Relaxed structures: MgB2

Hydrostatic pressure was applied to MgB2. The atoms and the lattice relaxed at each pressure.

MgB2 (P6/mmm), relaxed in PBE (GPAW):
{"group": "P6/mmm", "cell": {"a": 3.076, "c": 3.514}, "sites": [["B", "2d", "1/3", "2/3", 0.5], ["Mg", "1a", 0, 0, 0]]}

MgB2 (P6/mmm), relaxed in PW91 (VASP):
{"group": "P6/mmm", "cell": {"a": 3.076, "c": 3.515}, "sites": [["B", "2d", "1/3", "2/3", 0.5], ["Mg", "1a", 0, 0, 0]]}

MgB2 (P6/mmm), at 3 GPa, relaxed in PBE (GPAW):
{"group": "P6/mmm", "cell": {"a": 3.06, "c": 3.482}, "sites": [["B", "2d", "1/3", "2/3", 0.5], ["Mg", "1a", 0, 0, 0]]}

MgB2 (P6/mmm), at 3 GPa, relaxed in PW91 (VASP):
{"group": "P6/mmm", "cell": {"a": 3.059, "c": 3.483}, "sites": [["B", "2d", "1/3", "2/3", 0.5], ["Mg", "1a", 0, 0, 0]]}

MgB2 (P6/mmm), at 6 GPa, relaxed in PBE (GPAW):
{"group": "P6/mmm", "cell": {"a": 3.045, "c": 3.451}, "sites": [["B", "2d", "1/3", "2/3", 0.5], ["Mg", "1a", 0, 0, 0]]}

MgB2 (P6/mmm), at 6 GPa, relaxed in PW91 (VASP):
{"group": "P6/mmm", "cell": {"a": 3.044, "c": 3.452}, "sites": [["B", "2d", "1/3", "2/3", 0.5], ["Mg", "1a", 0, 0, 0]]}

MgB2 (P6/mmm), at 9 GPa, relaxed in PBE (GPAW):
{"group": "P6/mmm", "cell": {"a": 3.03, "c": 3.423}, "sites": [["B", "2d", "1/3", "2/3", 0.5], ["Mg", "1a", 0, 0, 0]]}

MgB2 (P6/mmm), at 9 GPa, relaxed in PW91 (VASP):
{"group": "P6/mmm", "cell": {"a": 3.03, "c": 3.425}, "sites": [["B", "2d", "1/3", "2/3", 0.5], ["Mg", "1a", 0, 0, 0]]}

MgB2 (P6/mmm), at 9 GPa, relaxed in r2SCAN (VASP):
{"group": "P6/mmm", "cell": {"a": 3.025, "c": 3.411}, "sites": [["B", "2d", "1/3", "2/3", 0.5], ["Mg", "1a", 0, 0, 0]]}
